Relaxed structures: SnHfS3

Films of SnHfS3 with (010) faces were cut to different thicknesses. Each has the bulk's composition, and bare surfaces. The in-plane lattice was held at the bulk's, and all atoms relaxed.

SnHfS3 (Pnma), relaxed in LDA (VASP):
{"group": "Pnma", "cell": {"a": 8.975, "b": 3.637, "c": 13.48}, "sites": [["Hf", "4c", 0.1634, 0.25, 0.048], ["S", "4c", 0.0117, 0.25, 0.8907], ["S", "4c", 0.1669, 0.25, 0.4892], ["S", "4c", 0.2291, 0.75, 0.718], ["Sn", "4c", 0.0341, 0.25, 0.6719]]}

The (010) surface of SnHfS3 (Pnma), 3.7 Å film, relaxed in LDA (VASP):
20
Lattice="13.4796 0 0 0 8.9748 0 0 0 14.8487" pbc="T T F"
S 13.248 3.383 5.986
S 6.971 7.871 5.986
S 5.718 3.955 6.112
S 1.022 8.442 6.112
S 9.26 2.043 6.689
S 10.959 6.53 6.689
Sn 4.819 0.134 6.997
Sn 1.921 4.621 6.997
Hf 0.569 1.524 7.247
Hf 6.171 6.011 7.247
Hf 7.309 2.964 7.601
Hf 12.911 7.451 7.601
Sn 11.559 4.354 7.851
Sn 8.661 8.841 7.851
S 2.52 2.445 8.159
S 4.219 6.932 8.159
S 12.458 0.533 8.737
S 7.762 5.02 8.737
S 6.508 1.104 8.862
S 0.231 5.591 8.862

The (010) surface of SnHfS3 (Pnma), 5.5 Å film, relaxed in LDA (VASP):
30
Lattice="13.4796 0 0 0 8.9748 0 0 0 16.6973" pbc="T T F"
S 7.768 1.464 5.397
S 12.452 5.951 5.397
Sn 0.048 3.634 5.671
Sn 6.691 8.122 5.671
S 0.722 0.782 6.325
S 6.018 5.27 6.325
S 11.335 2.622 6.635
S 8.884 7.11 6.635
Hf 6.724 3.079 6.74
Hf 0.016 7.567 6.74
Sn 8.848 0.085 8.349
Hf 12.903 1.603 8.349
S 5.213 2.252 8.349
S 0.637 3.728 8.349
S 8.429 3.698 8.349
Sn 11.372 4.573 8.349
Hf 7.316 6.09 8.349
S 1.527 6.739 8.349
S 6.103 8.215 8.349
S 11.79 8.186 8.349
Hf 6.724 3.079 9.958
Hf 0.016 7.567 9.958
S 11.335 2.622 10.063
S 8.884 7.11 10.063
S 0.722 0.782 10.372
S 6.018 5.27 10.372
Sn 0.048 3.634 11.026
Sn 6.691 8.122 11.026
S 7.768 1.464 11.3
S 12.452 5.951 11.3

The (010) surface of SnHfS3 (Pnma), 7.4 Å film, relaxed in LDA (VASP):
40
Lattice="13.4796 0 0 0 8.9748 0 0 0 18.546" pbc="T T F"
S 8.905 1.877 5.863
S 11.314 6.364 5.863
S 5.321 4.375 6.296
S 1.419 8.862 6.296
S 0.095 3.216 6.543
S 6.645 7.703 6.543
Hf 7.215 3.083 6.967
Hf 13.005 7.57 6.967
Sn 2.49 4.395 7.056
Sn 4.249 8.882 7.056
Sn 8.636 0.117 7.655
Sn 11.583 4.605 7.655
Hf 0.774 1.508 8.075
Hf 5.966 5.995 8.075
S 12.03 0.165 8.404
S 3.013 2.345 8.446
S 8.189 4.652 8.404
S 3.726 6.832 8.446
S 6.524 1.506 8.577
S 0.216 5.993 8.577
S 13.263 2.981 9.969
S 6.956 7.469 9.969
S 9.753 2.143 10.1
S 5.29 4.322 10.142
S 10.466 6.63 10.1
S 1.45 8.81 10.142
Hf 7.513 2.979 10.471
Hf 12.706 7.467 10.471
Sn 1.897 4.37 10.891
Sn 4.843 8.858 10.891
Sn 9.23 0.092 11.49
Sn 10.989 4.58 11.49
Hf 0.475 1.404 11.579
Hf 6.265 5.892 11.579
S 6.835 1.271 12.003
S 13.384 5.759 12.003
S 12.06 0.113 12.25
S 8.159 4.6 12.25
S 2.165 2.611 12.683
S 4.574 7.098 12.683
